Relaxed structures: MoFeP

A uniaxial stress strained MoFeP along [001]. Positive strain is tensile. Indices refer to the conventional cell of the ordered crystal (Pnma). The atoms and the rest of the lattice relaxed, so that the only stress is the imposed one.

MoFeP (Pnma), relaxed in PBEsol (VASP):
{"group": "Pnma", "cell": {"a": 5.842, "b": 3.638, "c": 6.66}, "sites": [["Fe", "4c", 0.1404, 0.75, 0.5623], ["Mo", "4c", 0.0268, 0.75, 0.1734], ["P", "4c", 0.2303, 0.25, 0.3794]]}

MoFeP (Pnma), +0.5% uniaxial strain along [001], relaxed in PBEsol (VASP):
{"group": "Pnma", "cell": {"a": 5.837, "b": 3.631, "c": 6.693}, "sites": [["Fe", "4c", 0.1404, 0.75, 0.5625], ["Mo", "4c", 0.027, 0.75, 0.1734], ["P", "4c", 0.2304, 0.25, 0.3794]]}

MoFeP (Pnma), +1% uniaxial strain along [001], relaxed in PBEsol (VASP):
{"group": "Pnma", "cell": {"a": 5.833, "b": 3.623, "c": 6.726}, "sites": [["Fe", "4c", 0.1405, 0.75, 0.5626], ["Mo", "4c", 0.0271, 0.75, 0.1733], ["P", "4c", 0.2305, 0.25, 0.3795]]}

MoFeP (Pnma), +1.5% uniaxial strain along [001], relaxed in PBEsol (VASP):
{"group": "Pnma", "cell": {"a": 5.829, "b": 3.616, "c": 6.759}, "sites": [["Fe", "4c", 0.1406, 0.75, 0.5628], ["Mo", "4c", 0.0272, 0.75, 0.1732], ["P", "4c", 0.2306, 0.25, 0.3796]]}

MoFeP (Pnma), +1.5% uniaxial strain along [001], other dimensions held, relaxed in PBEsol (VASP):
{"group": "Pnma", "cell": {"a": 5.842, "b": 3.638, "c": 6.759}, "sites": [["Fe", "4c", 0.1403, 0.75, 0.5628], ["Mo", "4c", 0.0272, 0.75, 0.1733], ["P", "4c", 0.2307, 0.25, 0.3796]]}
